Crystal record: Gd3Cu3Ga8 (Immm)

The starting structure is that of Lu3Cu3Ga8 (Immm), with Lu replaced by Gd.

Method
VASP relaxed the atoms and the lattice in PBE+U, with PBE PAW potentials (Cu, Ga_d, Gd), a 520 eV cutoff, Gaussian smearing of 0.1 eV, U = 6 eV on Gd f and 7×7×7 k-points along the computed cell's own vectors. The spins are collinear and spin–orbit coupling is left out, so no moment has an orbital part. An atom's moment is the part within a sphere round it, so the atoms' moments needn't add up to the cell's.

Computing times, on virtual CPUs of a shared Intel Xeon server
Method | k-points | Work | Runs | Total CPU time
PBE+U (VASP) | 7×7×7 | 1 cell of 14 atoms, relaxed | 3 | 43 h
A total includes any relaxation, mostly from another method's geometry, and further runs for band edges, spin states, other properties or references, whose cells and meshes can differ.

The PBE+U formation energy is against the pure elements, each relaxed by the same method, and has no fitted corrections. In a test on known compounds, such values lay typically 0.05 eV per atom from measured enthalpies, and over 0.18 in one case of ten. It doesn't show whether the crystal is stable against other compounds.

Structure
The crystal is orthorhombic (Immm). Its 14-atom cell in JSON:
{"lattice_angstrom": [[4.2705, 0.0, 0.0], [-2.1353, 4.7814, 6.2429], [2.1353, -4.7814, 6.2429]], "species": ["Cu", "Cu", "Cu", "Ga", "Ga", "Ga", "Ga", "Ga", "Ga", "Ga", "Ga", "Gd", "Gd", "Gd"], "fractional": [[0.5, 0.5, 0.5], [0.8064, 0.3064, 0.6936], [0.1936, 0.6936, 0.3064], [0.7112, 0.841, 0.4186], [0.2888, 0.159, 0.5814], [0.2888, 0.4186, 0.841], [0.7112, 0.5814, 0.159], [0.6357, 0.9798, 0.7084], [0.3643, 0.0202, 0.2916], [0.3643, 0.7084, 0.9798], [0.6357, 0.2916, 0.0202], [0.0, 0.0, 0.0], [0.0, 0.3047, 0.3047], [0.0, 0.6953, 0.6953]]}

Spin moments in μB, in the same order of atoms:
PBE+U: 0.02 0.00 0.00 −0.02 −0.02 −0.02 −0.02 −0.02 −0.02 −0.02 −0.02 6.96 6.93 6.93

Results
Property | Method and value
Net spin moment of the 14-atom cell | PBE+U gives 21.71 μB
Formation energy | PBE+U gives −0.458 eV/atom
Volume | PBE+U gives 18.21 Å³ per atom

In PBE+U the state given has parallel spins, and no gap or one of under 0.1 eV. Its spins started with sizes of 7 μB on Gd. The crystal was relaxed from a start with parallel spins. No other order was tried, so the true one is left open. The relaxation kept the symmetry of the atoms and their starting spins. Any distortions of under 0.02 Å were then averaged out.